Cubic YMnCo4 from first principles

The starting structure is a calculated one from the Alexandria database (agm002222182).

Method
PBEsol: plane-wave DFT (our DFT code), gave the structure
HSE06: hybrid DFT (our DFT code), relaxed for itself
SevenNet-0: machine-learned potential, relaxed for itself
r2SCAN: meta-GGA DFT (our DFT code), relaxed for itself

Computing times, on virtual CPUs of a shared Intel Xeon server
Method | k-points | One run
PBEsol (our DFT code) | 9×9×9 | 88 s on 1 CPU
r2SCAN (our DFT code) | 9×9×9 | 93 s on 1 CPU
OFR2 (VASP) | 9×9×9 | not given
HSE06 (our DFT code) | 7×7×7 | 3.2 min on 8 CPUs
SevenNet-0 | n/a | under 1 s on 1 CPU
PBEsol+DMFT (w2dynamics) | 16×16×16 | not given
One run is the wall time to compute the 6-atom cell from scratch, at fixed geometry with those k-points, plus any analysis of its bands, orbitals and charges, which differs between methods. DMFT's k-points and times are for primitive cells, which can have fewer atoms, and one run covers its bands and all the iterations of its loop.

The formation energy's elemental references include antiferromagnetic fcc Mn. HSE06 tends to make a metal's bands too wide and its moments too large, so a GGA is often nearer to measurement. The density of states is a broadened average over interpolated bands, and can be 20% or more from the value at the Fermi level itself. Bulk YMnCo4 was computed with parallel spins. At its relaxed geometry under PBEsol, one antiparallel start ends about 120 meV per magnetic atom higher, and no other order was tried.

Properties
Property | Method and value
Formation energy (eV/atom) | PBEsol gives −0.045, HSE06 gives −0.190, SevenNet-0 gives −0.064, r2SCAN gives −0.152
Spin moment per atom (μB) | PBEsol gives 1.56, HSE06 gives 1.75, r2SCAN gives 1.71
Volume per atom (Å³) | PBEsol gives 13.32, HSE06 gives 14.66, SevenNet-0 gives 13.71, r2SCAN gives 13.96
Bulk modulus (GPa) | SevenNet-0 gives 111
Density of states at E_F (states/eV per atom) | PBEsol gives 1.15, HSE06 gives 0.32, r2SCAN gives 1.00
Highest phonon at Γ (cm⁻¹) | PBEsol gives 330, SevenNet-0 gives 281, r2SCAN gives 308

It has no band gap in PBEsol, and the states at the Fermi level are mainly Co d. It has none in HSE06 either. Dynamical mean-field theory (PBEsol+DMFT in w2dynamics; U = 7.3 eV and J = 0.88 eV on Co d; U = 6 eV and J = 0.76 eV on Mn d) describes the paramagnet at 600 K. Such results depend on U and J. The paramagnet is a metal whose carriers scatter off the localised d electrons of Mn, so no mass enhancement is given. It has unscreened d moments of up to 3.8 μB.

Stability
At 0 K, PBEsol finds no imaginary vibration at the zone centre.

Structure
Cubic, F-43m (No. 216), with a = 6.838 Å
Mn 4c (1/4, 1/4, 1/4)
Co 16e (0.124, 0.124, 0.624)
Y 4a (0, 0, 0)